Relaxed structures: CdSnO2

In CdSnO2, every Cd atom was replaced by Mg, Cu or Zn. Each began in the structure of CdSnO2, and the atoms and the lattice relaxed within its symmetry.

CdSnO2 (Imma), unstable to distortion according to a learned potential, relaxed in HSE06+D3 (VASP):
{"group": "Imma", "cell": {"a": 5.502, "b": 5.798, "c": 8.71}, "sites": [["Cd", "4e", 0, 0.25, 0.1622], ["O", "8g", 0.25, 0.0242, 0.75], ["Sn", "4e", 0, 0.25, 0.6296]]}

CdSnO2 (Imma), unstable to distortion according to a learned potential, relaxed in rVV10 (our DFT code):
{"group": "Imma", "cell": {"a": 5.622, "b": 5.883, "c": 8.673}, "sites": [["Cd", "4e", 0, 0.25, 0.1575], ["O", "8g", 0.25, 0.0206, 0.75], ["Sn", "4e", 0, 0.25, 0.6256]]}

CdSnO2 (Imma), unstable to distortion according to a learned potential, relaxed in r2SCAN+D3(BJ) (our DFT code):
{"group": "Imma", "cell": {"a": 5.467, "b": 5.778, "c": 8.482}, "sites": [["Cd", "4e", 0, 0.25, 0.1555], ["O", "8g", 0.25, 0.023, 0.75], ["Sn", "4e", 0, 0.25, 0.6261]]}

MgSnO2 (Imma), unstable to distortion according to a learned potential, relaxed in HSE06+D3 (VASP):
{"group": "Imma", "cell": {"a": 5.464, "b": 5.521, "c": 8.704}, "sites": [["Mg", "4e", 0, 0.25, 0.2186], ["O", "8g", 0.25, 0.0062, 0.75], ["Sn", "4e", 0, 0.25, 0.6278]]}

MgSnO2 (Imma), unstable to distortion according to a learned potential, relaxed in rVV10 (our DFT code):
{"group": "Imma", "cell": {"a": 5.555, "b": 5.612, "c": 8.998}, "sites": [["Mg", "4e", 0, 0.25, 0.2119], ["O", "8g", 0.25, 0.0017, 0.75], ["Sn", "4e", 0, 0.25, 0.6284]]}

CuSnO2 (Imma), spin-polarized, not the ground state, unstable to distortion according to a learned potential, relaxed in HSE06+D3 (VASP):
{"group": "Imma", "cell": {"a": 5.354, "b": 5.422, "c": 9.493}, "sites": [["Cu", "4e", 0, 0.25, 0.2219], ["O", "8g", 0.25, 0.0041, 0.75], ["Sn", "4e", 0, 0.25, 0.628]]}

CuSnO2 (Imma), spin-polarized, not the ground state, unstable to distortion according to a learned potential, relaxed in rVV10 (our DFT code):
{"group": "Imma", "cell": {"a": 5.418, "b": 5.518, "c": 9.426}, "sites": [["Cu", "4e", 0, 0.25, 0.2176], ["O", "8g", 0.25, 0.002, 0.75], ["Sn", "4e", 0, 0.25, 0.6216]]}

CuSnO2 (Imma), spin-polarized, not the ground state, unstable to distortion according to a learned potential, relaxed in r2SCAN+D3(BJ) (our DFT code):
{"group": "Imma", "cell": {"a": 5.323, "b": 5.415, "c": 9.165}, "sites": [["Cu", "4e", 0, 0.25, 0.2209], ["O", "8g", 0.25, 0.0046, 0.75], ["Sn", "4e", 0, 0.25, 0.6225]]}

ZnSnO2 (Imma), unstable to distortion according to a learned potential, relaxed in HSE06+D3 (VASP):
{"group": "Imma", "cell": {"a": 5.441, "b": 5.525, "c": 9.007}, "sites": [["O", "8g", 0.25, 0.0087, 0.75], ["Sn", "4e", 0, 0.25, 0.6272], ["Zn", "4e", 0, 0.25, 0.2104]]}

ZnSnO2 (Imma), unstable to distortion according to a learned potential, relaxed in rVV10 (our DFT code):
{"group": "Imma", "cell": {"a": 5.536, "b": 5.618, "c": 9.123}, "sites": [["O", "8g", 0.25, 0.0048, 0.75], ["Sn", "4e", 0, 0.25, 0.6251], ["Zn", "4e", 0, 0.25, 0.2054]]}

MgSnO2 (Imma), held on the lattice of CdSnO2, relaxed in HSE06+D3 (VASP):
{"group": "Imma", "cell": {"a": 5.502, "b": 5.798, "c": 8.708}, "sites": [["Mg", "4e", 0, 0.25, 0.2317], ["O", "8g", 0.25, 0.0044, 0.75], ["Sn", "4e", 0, 0.25, 0.633]]}

MgSnO2 (Imma), held on the lattice of CdSnO2, relaxed in rVV10 (our DFT code):
{"group": "Imma", "cell": {"a": 5.622, "b": 5.883, "c": 8.672}, "sites": [["Mg", "4e", 0, 0.25, 0.2224], ["O", "8g", 0.25, 0.0009, 0.25], ["Sn", "4e", 0, 0.25, 0.6303]]}

MgSnO2 (Imma), held on the lattice of CdSnO2, relaxed in r2SCAN+D3(BJ) (our DFT code):
{"group": "Imma", "cell": {"a": 5.468, "b": 5.778, "c": 8.485}, "sites": [["Mg", "4e", 0, 0.25, 0.2279], ["O", "8g", 0.25, 0.0053, 0.75], ["Sn", "4e", 0, 0.25, 0.6294]]}
